Computed properties of Cd2HgSTe2 (Cm)

This crystal was modelled from Cd2ZnSTe2 (Cm; itself made from CdTe by substitution) by replacing Zn by Hg.

We optimised the atoms and lattice with plane-wave PBE in Quantum ESPRESSO, keeping the symmetry. We then ran r2SCAN (GPAW) and all-electron RPBE (Elk) on the result. For comparison we relaxed it with the machine-learned potential PET-OMat-S+D3(BJ).

Computing times, on virtual CPUs of a shared server
Method | k-points | One run
PBE (Quantum ESPRESSO) | 6×6×5 | 5 min on 6 CPUs
RPBE (Elk) | 6×6×5 | not given
r2SCAN (GPAW) | 6×6×5 | not given
PET-OMat-S+D3(BJ) | n/a | under 1 s on 1 CPU
One run is the wall time to compute the 6-atom cell from scratch, at fixed geometry with those k-points, plus any analysis of its bands, orbitals and charges, which differs between methods.

Spin-orbit coupling is left out of the properties listed below, though the crystal holds Hg and Te. The formation energy's elemental references include the S8 molecule.

The crystal is monoclinic, Cm (No. 8), with a = 15.040 Å, b = 4.534 Å, c = 6.388 Å, β = 115.1°. Its sites are S 2a (0.4991, 0, 0.756); Hg 2a (0.6538, 0, 0.669); Cd 2a (0.9993, 0, 0.967), 2a (0.3475, 0, 0.365); Te 2a (0.1647, 0, 0.409), 2a (0.8355, 0, 0.084). Hg has 1 S at 2.61 and 3 Te at 2.86 to 2.89 Å.

Property | Method and value
Band gap (eV) | PBE gives 0.00, r2SCAN gives 0.41, RPBE gives 0.12
Formation energy (eV/atom) | PBE gives −0.373, PET-OMat-S+D3(BJ) gives −0.338
Volume per atom (Å³) | PBE gives 32.87, PET-OMat-S+D3(BJ) gives 31.40
Bulk modulus (GPa) | PET-OMat-S+D3(BJ) gives 44
Harmonic-mean electron mass (m_e) | r2SCAN gives 0.057
Harmonic-mean hole mass (m_e) | r2SCAN gives 0.13

It has no band gap in PBE.

At 0 K, PET-OMat-S+D3(BJ) finds no imaginary vibration in a supercell of 48 atoms.